Computed properties of Cd3InGa8 (P-4m2)

Cd3InGa8 was derived from InGa2 (Fd-3m) by replacing 75% of the In by Cd in an ordered pattern.

We optimised the atoms and lattice with plane-wave r2SCAN, keeping the symmetry. For comparison we relaxed it with PBEsol.

Computing times, on virtual CPUs of a shared Intel Xeon server
Method | k-points | One run
r2SCAN | 8×8×6 | 4.1 min on 2 CPUs
PBEsol | 8×8×6 | 3.6 min on 1 CPU
One run is the wall time to compute the 12-atom cell from scratch, at fixed geometry with those k-points, plus any analysis of its bands, orbitals and charges, which differs between methods.

The cell's proportions changed by 30% as it relaxed. The density of states is a broadened average over interpolated bands, and can be 20% or more from the value at the Fermi level itself. The k-mesh alone changes the proportions of a cell here by 25.7%, so axial ratios and single lattice constants are uncertain by about that much.

The crystal is tetragonal, P-4m2 (No. 115), with a = 6.166 Å, c = 6.492 Å. Its sites are Ga 4j (0, 0.260, 0.116), 4k (0.253, 1/2, 0.373); Cd 2g (1/2, 0, 0.259), 1b (1/2, 1/2, 0); In 1d (0, 0, 1/2).

Method | Formation energy (eV/atom) | Volume per atom (Å³) | Density of states within 0.4 eV of E_F (states/eV per atom)
r2SCAN | 0.133 | 20.57 | 0.36
PBEsol | 0.082 | 20.08 | 0.39

It has no band gap in r2SCAN. The machine-learned potential PET-OMat-S has no result, as it relaxes the crystal to another structure.

At 0 K, r2SCAN finds it unstable, with imaginary vibration at the zone centre (down to 37i cm⁻¹). In r2SCAN it is unstable against its elements.